Relaxed structures: SrN6

A uniaxial stress strained SrN6 along [100]. Positive strain is tensile. The atoms and the rest of the lattice relaxed, so that the only stress is the imposed one.

SrN6 (P21/m), relaxed in r2SCAN (VASP):
{"group": "P2_1/m", "cell": {"a": 5.305, "b": 4.039, "c": 9.441, "beta": 98.78}, "sites": [["N", "2e", 0.1288, 0.75, 0.9021], ["N", "2e", 0.2267, 0.25, 0.4134], ["N", "2e", 0.2555, 0.25, 0.5401], ["N", "2e", 0.2851, 0.25, 0.6661], ["N", "2e", 0.3468, 0.75, 0.8892], ["N", "2e", 0.4364, 0.25, 0.1211], ["Sr", "2e", 0.1735, 0.75, 0.2187]]}

SrN6 (P21/m), relaxed in OFR2 (VASP):
{"group": "P2_1/m", "cell": {"a": 5.268, "b": 4.023, "c": 9.342, "beta": 98.97}, "sites": [["N", "2e", 0.1249, 0.75, 0.904], ["N", "2e", 0.2268, 0.25, 0.4116], ["N", "2e", 0.2559, 0.25, 0.5413], ["N", "2e", 0.2864, 0.25, 0.6702], ["N", "2e", 0.347, 0.75, 0.8905], ["N", "2e", 0.4323, 0.25, 0.1199], ["Sr", "2e", 0.1733, 0.75, 0.2181]]}

SrN6 (P21/m), +0.5% uniaxial strain along [100], relaxed in r2SCAN (VASP):
{"group": "P2_1/m", "cell": {"a": 5.331, "b": 4.032, "c": 9.433, "beta": 98.79}, "sites": [["N", "2e", 0.1296, 0.75, 0.9022], ["N", "2e", 0.2271, 0.25, 0.413], ["N", "2e", 0.255, 0.25, 0.5399], ["N", "2e", 0.2839, 0.25, 0.6659], ["N", "2e", 0.3465, 0.75, 0.8891], ["N", "2e", 0.4378, 0.25, 0.1214], ["Sr", "2e", 0.1736, 0.75, 0.2185]]}

SrN6 (P21/m), +0.5% uniaxial strain along [100], relaxed in PBEsol (VASP):
{"group": "P2_1/m", "cell": {"a": 5.316, "b": 4.004, "c": 9.35, "beta": 98.83}, "sites": [["N", "2e", 0.1289, 0.75, 0.9029], ["N", "2e", 0.2265, 0.25, 0.4111], ["N", "2e", 0.2539, 0.25, 0.5395], ["N", "2e", 0.2823, 0.25, 0.667], ["N", "2e", 0.3468, 0.75, 0.889], ["N", "2e", 0.4368, 0.25, 0.1227], ["Sr", "2e", 0.1722, 0.75, 0.2175]]}

SrN6 (P21/m), +1% uniaxial strain along [100], relaxed in r2SCAN (VASP):
{"group": "P2_1/m", "cell": {"a": 5.357, "b": 4.024, "c": 9.431, "beta": 98.88}, "sites": [["N", "2e", 0.1303, 0.75, 0.9023], ["N", "2e", 0.229, 0.25, 0.4126], ["N", "2e", 0.2545, 0.25, 0.5396], ["N", "2e", 0.2813, 0.25, 0.6656], ["N", "2e", 0.3461, 0.75, 0.889], ["N", "2e", 0.4394, 0.25, 0.1218], ["Sr", "2e", 0.174, 0.75, 0.2184]]}

SrN6 (P21/m), +1% uniaxial strain along [100], relaxed in PBEsol (VASP):
{"group": "P2_1/m", "cell": {"a": 5.343, "b": 3.996, "c": 9.342, "beta": 98.83}, "sites": [["N", "2e", 0.1299, 0.75, 0.9031], ["N", "2e", 0.2273, 0.25, 0.4107], ["N", "2e", 0.2531, 0.25, 0.5391], ["N", "2e", 0.2801, 0.25, 0.6667], ["N", "2e", 0.3466, 0.75, 0.8889], ["N", "2e", 0.4382, 0.25, 0.1231], ["Sr", "2e", 0.1719, 0.75, 0.2172]]}

SrN6 (P21/m), +1.5% uniaxial strain along [100], relaxed in r2SCAN (VASP):
{"group": "P2_1/m", "cell": {"a": 5.384, "b": 4.016, "c": 9.426, "beta": 99.04}, "sites": [["N", "2e", 0.1308, 0.75, 0.9025], ["N", "2e", 0.2325, 0.25, 0.4122], ["N", "2e", 0.2539, 0.25, 0.5391], ["N", "2e", 0.277, 0.25, 0.6651], ["N", "2e", 0.3454, 0.75, 0.8889], ["N", "2e", 0.4414, 0.25, 0.1222], ["Sr", "2e", 0.1748, 0.75, 0.2182]]}

SrN6 (P21/m), +1.5% uniaxial strain along [100], relaxed in PBEsol (VASP):
{"group": "P2_1/m", "cell": {"a": 5.369, "b": 3.989, "c": 9.336, "beta": 98.86}, "sites": [["N", "2e", 0.1307, 0.75, 0.9033], ["N", "2e", 0.2287, 0.25, 0.4102], ["N", "2e", 0.2523, 0.25, 0.5387], ["N", "2e", 0.2772, 0.25, 0.6664], ["N", "2e", 0.3463, 0.75, 0.8888], ["N", "2e", 0.4397, 0.25, 0.1235], ["Sr", "2e", 0.1718, 0.75, 0.217]]}

SrN6 (P21/m), +1.5% uniaxial strain along [100], relaxed in OFR2 (VASP):
{"group": "P2_1/m", "cell": {"a": 5.348, "b": 3.999, "c": 9.34, "beta": 100.1}, "sites": [["N", "2e", 0.1243, 0.75, 0.9044], ["N", "2e", 0.2481, 0.25, 0.4104], ["N", "2e", 0.2541, 0.25, 0.5392], ["N", "2e", 0.2648, 0.25, 0.6674], ["N", "2e", 0.3423, 0.75, 0.8899], ["N", "2e", 0.4411, 0.25, 0.1217], ["Sr", "2e", 0.1799, 0.75, 0.218]]}

SrN6 (P21/m), +1.5% uniaxial strain along [100], other dimensions held, relaxed in r2SCAN (VASP):
{"group": "P2_1/m", "cell": {"a": 5.384, "b": 4.039, "c": 9.446, "beta": 98.92}, "sites": [["N", "2e", 0.1311, 0.75, 0.9022], ["N", "2e", 0.2304, 0.25, 0.4121], ["N", "2e", 0.2537, 0.25, 0.5388], ["N", "2e", 0.2785, 0.25, 0.6646], ["N", "2e", 0.3458, 0.75, 0.8886], ["N", "2e", 0.4409, 0.25, 0.1225], ["Sr", "2e", 0.1743, 0.75, 0.2183]]}

SrN6 (P21/m), +1.5% uniaxial strain along [100], other dimensions held, relaxed in PBEsol (VASP):
{"group": "P2_1/m", "cell": {"a": 5.369, "b": 4.011, "c": 9.36, "beta": 98.94}, "sites": [["N", "2e", 0.1308, 0.75, 0.903], ["N", "2e", 0.2284, 0.25, 0.4101], ["N", "2e", 0.2521, 0.25, 0.5384], ["N", "2e", 0.2771, 0.25, 0.6657], ["N", "2e", 0.3463, 0.75, 0.8885], ["N", "2e", 0.4397, 0.25, 0.1239], ["Sr", "2e", 0.172, 0.75, 0.2171]]}
